Relaxed structures: TiN

The crystal structure of TiN was changed from WC type to Pnma, Pm-3m or zinc blende. The composition was held, and the atoms and the lattice relaxed within each structure's symmetry.

TiN (P-6m2), spin-polarized, relaxed in SCAN+rVV10 (VASP):
{"group": "P-6m2", "cell": {"a": 2.883, "c": 2.71}, "sites": [["N", "1b", 0, 0, 0.5], ["Ti", "1e", "2/3", "1/3", 0]]}

TiN (P63/mmc), relaxed in r2SCAN (VASP):
{"group": "P6_3/mmc", "cell": {"a": 2.978, "c": 5.14}, "sites": [["N", "2d", "1/3", "2/3", 0.75], ["Ti", "2a", 0, 0, 0]]}

TiN (started in P63/mmc), relaxed in SCAN+rVV10 (VASP):
{"group": "Cmcm", "cell": {"a": 2.969, "b": 5.139, "c": 5.131}, "sites": [["N", "4c", 0, 0.1667, 0.75], ["Ti", "4b", 0, 0.5, 0]]}

TiN (Pm-3m), relaxed in SCAN+rVV10 (VASP):
{"group": "Pm-3m", "cell": {"a": 4.106}, "sites": [["N", "3d", 0, 0, 0.5], ["Ti", "3c", 0, 0.5, 0.5]]}

TiN (F-43m), relaxed in r2SCAN (VASP):
{"group": "F-43m", "cell": {"a": 4.584}, "sites": [["N", "4d", 0.25, 0.25, 0.75], ["Ti", "4a", 0, 0, 0]]}

TiN (F-43m), relaxed in SCAN+rVV10 (VASP):
{"group": "F-43m", "cell": {"a": 4.575}, "sites": [["N", "4d", 0.25, 0.25, 0.75], ["Ti", "4a", 0, 0, 0]]}
